Computed properties of Li2LaScTe4 (P2/m)

Li2LaScTe4 was derived from Li2LaYTe4 (P2/m) by replacing Y by Sc.

We optimised the atoms and lattice with plane-wave r2SCAN in our DFT code, keeping the symmetry. We then ran the hybrid HSE06 (VASP) on the result. For comparison we relaxed it with PBEsol (our DFT code) and the machine-learned potential PET-MAD-S 1.6.

Computing times, on virtual CPUs of a shared AMD EPYC server
Method | k-points | One run
r2SCAN (our DFT code) | 4×6×4 | 65 s on 1 CPU
PBEsol (our DFT code) | 4×6×4 | 40 s on 1 CPU
r2SCAN+D3(BJ) (our DFT code) | 4×6×4 | 45 s on 1 CPU
mTASK (VASP) | 4×6×4 | not given
HSE06 (VASP) | 2×4×2 | not given
HISS (our DFT code) | 2×4×2 | 1.7 min on 1 CPU
PET-MAD-S 1.6 | n/a | under 1 s on 1 CPU
One run is the wall time to compute the 8-atom cell from scratch, at fixed geometry with those k-points, plus any analysis of its bands, orbitals and charges, which differs between methods.

Spin-orbit coupling is left out of the properties listed below, though the crystal holds Te.

Property | r2SCAN | HSE06 | PBEsol | PET-MAD-S 1.6
Band gap (eV) | 1.19 | 1.52 | 0.68 | n/a
Formation energy (eV/atom) | −1.470 | n/a | −1.243 | −1.479
Volume per atom (Å³) | 29.23 | n/a | 27.68 | 28.73
Bulk modulus (GPa) | n/a | n/a | 36 | 34
Harmonic-mean hole mass (m_e) | 0.52 | n/a | 0.45 | n/a
Shear modulus (GPa) | n/a | n/a | 20 | 18
Debye temperature from elasticity (K) | n/a | n/a | 213 | 204
Highest TO phonon at Γ (cm⁻¹) | 244 | n/a | 253 | 249

In r2SCAN the gap is nearly direct; the valence edge is mainly Te p. WC in the program GPAW has no result, as it didn't converge within the allowed steps.

At 0 K, r2SCAN finds no imaginary vibration at the zone centre.

The crystal is monoclinic (P2/m). Its primitive cell in extended XYZ format, in Å:
8
Lattice="7.481 0 0.0367 0 4.3671 0 -2.5785 0 7.1442" pbc="T T T"
Li 0 0 0
Li -1.289 2.184 3.572
Sc 2.451 0 3.59
Te -0.055 0 5.198
Te 4.958 0 1.983
Te 1.205 2.184 1.947
Te 3.697 2.184 5.234
La 3.741 2.184 0.018

Li has 6 Te at 2.98 to 3.19 Å; La has 6 Te at 3.18 to 3.19 Å; Sc has 6 Te at 2.98 to 3.00 Å.